Pd4Te5Se3 (P3m1)

This crystal was built from PdTe2 (P-3m1) by replacing 37.5% of the Te by Se in an ordered pattern.

Method
We optimised the atoms and lattice with plane-wave PBEsol in VASP, keeping the symmetry. For comparison we relaxed it with the machine-learned potential PET-OMAD-S.

Computing times, on virtual CPUs of a shared server
Method | k-points | One run
PBEsol (VASP) | 7×5×5 | 4.2 min on 1 CPU
PET-OMAD-S | n/a | under 1 s on 1 CPU
One run is the wall time to compute the 12-atom cell from scratch, at fixed geometry with those k-points, plus any analysis of its bands, orbitals and charges, which differs between methods.

The density of states is a broadened average over interpolated bands, and can be 20% or more from the value at the Fermi level itself.

Properties
Property | Method and value
Formation energy (eV/atom) | PBEsol gives −0.353, PET-OMAD-S gives −0.332
Volume per atom (Å³) | PBEsol gives 22.08, PET-OMAD-S gives 21.97
Bulk modulus (GPa) | PET-OMAD-S gives 71
Density of states within 0.4 eV of E_F (states/eV per atom) | PBEsol gives 0.45

It has no band gap in PBEsol, and the states at the Fermi level are mainly Pd d and Te p.

Stability
At 0 K, PET-OMAD-S finds no imaginary vibration in a supercell of 24 atoms.

Structure
The crystal is trigonal (P3m1). Its primitive cell in POSCAR format:
Pd4Te5Se3
1.0
0 0 4.9478
7.8643 0 0
3.9321 6.8107 0
Pd Se Te
4 3 5
Direct
0.005 0.0065 0.9967
0.0175 0 0.5
0.005 0.4967 0.9967
0.005 0.4967 0.5065
0.2603 0.1682 0.1637
0.2603 0.1682 0.6682
0.2603 0.6637 0.6682
0.2791 0.6667 0.1667
0.7063 0.3333 0.8333
0.7338 0.3307 0.3347
0.7338 0.8347 0.8307
0.7338 0.8347 0.3347